Magnetic moments of Ni2GaPO6 (Cmcm)

The starting structure is that of Mg2BiPO6 (Cmcm), with Mg replaced by Ni, and Bi replaced by Ga.

VASP relaxed the atoms and the lattice in PBE+U, with PBE PAW potentials (O, P, Ni_pv, Ga_d), a 520 eV cutoff, Gaussian smearing of 0.05 eV, U = 6.2 eV on Ni d and 4×4×4 k-points along the computed cell's own vectors. r2SCAN was run once at that geometry, with no U, from the same starting spins. The spins are collinear and spin–orbit coupling is left out, so no moment has an orbital part. An atom's moment is the part within a sphere round it, so the atoms' moments needn't add up to the cell's. In a test, such moments on V to Ni lay typically 0.2 to 0.4 μB from measured ordered moments. In a test, a search of spin orders like the one below ended with antiparallel spins for three in four known antiferromagnets, and with parallel ones for seven in eight ferromagnets.

Computing times, on virtual CPUs of a shared Intel Xeon server
Method | k-points | Work | Runs | Total CPU time
PBE+U (VASP) | 4×4×4 | 1 cell of 20 atoms, relaxed | 6 | 2.5 h
r2SCAN (VASP) | 4×4×4 | 1 cell of 20 atoms, fixed geometry | 1 | 50 min
A total includes any relaxation, mostly from another method's geometry, and further runs for band edges, spin states, other properties or references, whose cells and meshes can differ.

A machine-learned potential finds that the relaxed structure, once disturbed, distorts and gains about 15 meV per atom or more. The atoms moved far, or the cell changed much in shape, as it relaxed. So its bonds may not be those of the starting structure. The PBE+U formation energy is against the pure elements, each relaxed by the same method but with no U on Ni. It includes the fitted corrections of Wang et al. (2021) that the Materials Project uses: −0.687 eV for each O and −2.541 eV for each Ni. In a test on known compounds, such values lay typically 0.05 eV per atom from measured enthalpies, and over 0.18 in one case of ten. It doesn't show whether the crystal is stable against other compounds.

Property | Method and value
Net spin moment of the 20-atom cell | PBE+U gives 0.00 μB, r2SCAN gives 0.00 μB
Formation energy | PBE+U gives −1.907 eV/atom
Volume | PBE+U gives 12.44 Å³ per atom

In PBE+U the state given has antiparallel spins that cancel, and a gap at the computed k-points. Its spins started with sizes of 3 μB on Ni. The crystal was first relaxed from a start with parallel spins, and two other patterns of signs were then tried at that geometry. The lower lay 5 meV per atom of Ni below the first state, so it was relaxed in its turn and is the one given. The first had parallel spins, with a net moment of 8.00 μB for this cell. So small a difference leaves the true order open. The relaxation kept the symmetry of the atoms and their starting spins. Any distortions of under 0.02 Å were then averaged out.

The crystal is orthorhombic (Cmcm). Its 20-atom cell in POSCAR format:
Ni2GaPO6
1.0
3.9526 -5.9329 0
3.9526 5.9329 0
0 0 5.3035
O P Ni Ga
12 2 4 2
Direct
0.667 0.667 0
0.8745 0.1255 0.508
0.1096 0.565 0.25
0.8904 0.435 0.75
0.667 0.667 0.5
0.435 0.8904 0.25
0.333 0.333 0
0.333 0.333 0.5
0.1255 0.8745 0.008
0.565 0.1096 0.75
0.8745 0.1255 0.992
0.1255 0.8745 0.492
0.2043 0.7957 0.25
0.7957 0.2043 0.75
0.0899 0.2846 0.25
0.7154 0.9101 0.25
0.9101 0.7154 0.75
0.2846 0.0899 0.75
0.4696 0.5304 0.75
0.5304 0.4696 0.25

Spin moments in μB, in the same order of atoms:
PBE+U: 0.00 0.04 0.02 −0.02 0.00 0.02 0.00 0.00 −0.04 −0.02 0.04 −0.04 0.01 −0.01 1.81 1.81 −1.81 −1.81 0.01 −0.01
r2SCAN: 0.00 0.08 0.03 −0.03 0.00 0.03 0.00 0.00 −0.08 −0.03 0.08 −0.08 0.01 −0.01 1.71 1.71 −1.71 −1.71 0.01 −0.01